Relaxed structures: Sc2Ge3

In Sc2Ge3, every Ge atom was replaced by Si, Ga or Sn. Each began in the structure of Sc2Ge3, and the atoms and the lattice relaxed within its symmetry.

Sc2Ge3 (Immm), unstable to distortion according to a learned potential, relaxed in PBEsol (GPAW):
{"group": "Immm", "cell": {"a": 3.812, "b": 6.22, "c": 7.766}, "sites": [["Ge", "2b", 0, 0.5, 0.5], ["Ge", "4g", 0, 0.3003, 0], ["Sc", "4i", 0, 0, 0.2742]]}

Sc2Si3 (Immm), relaxed in r2SCAN (VASP):
{"group": "Immm", "cell": {"a": 3.725, "b": 5.736, "c": 7.928}, "sites": [["Sc", "4i", 0, 0, 0.2792], ["Si", "2b", 0, 0.5, 0.5], ["Si", "4g", 0, 0.2944, 0]]}

Sc2Si3 (Immm), relaxed in PBEsol (GPAW):
{"group": "Immm", "cell": {"a": 3.701, "b": 5.704, "c": 7.848}, "sites": [["Sc", "4i", 0, 0, 0.2798], ["Si", "2b", 0, 0.5, 0.5], ["Si", "4g", 0, 0.2939, 0]]}

Sc2Ga3 (Immm), relaxed in PBEsol (GPAW):
{"group": "Immm", "cell": {"a": 3.881, "b": 5.71, "c": 8.343}, "sites": [["Ga", "2b", 0, 0.5, 0.5], ["Ga", "4g", 0, 0.2844, 0], ["Sc", "4i", 0, 0, 0.2856]]}

Sc2Sn3 (Immm), unstable to distortion according to a learned potential, relaxed in PBEsol (GPAW):
{"group": "Immm", "cell": {"a": 4.095, "b": 7.157, "c": 8.061}, "sites": [["Sc", "4i", 0, 0, 0.2762], ["Sn", "2b", 0, 0.5, 0.5], ["Sn", "4g", 0, 0.3015, 0]]}

Sc2Si3 (Immm), held on the lattice of Sc2Ge3, relaxed in r2SCAN (VASP):
{"group": "Immm", "cell": {"a": 3.843, "b": 6.286, "c": 7.829}, "sites": [["Sc", "4i", 0, 0, 0.2719], ["Si", "2b", 0, 0.5, 0.5], ["Si", "4g", 0, 0.3035, 0]]}

Sc2Si3 (Immm), held on the lattice of Sc2Ge3, relaxed in PBEsol (GPAW):
{"group": "Immm", "cell": {"a": 3.812, "b": 6.22, "c": 7.766}, "sites": [["Sc", "4i", 0, 0, 0.2732], ["Si", "2b", 0, 0.5, 0.5], ["Si", "4g", 0, 0.3016, 0]]}
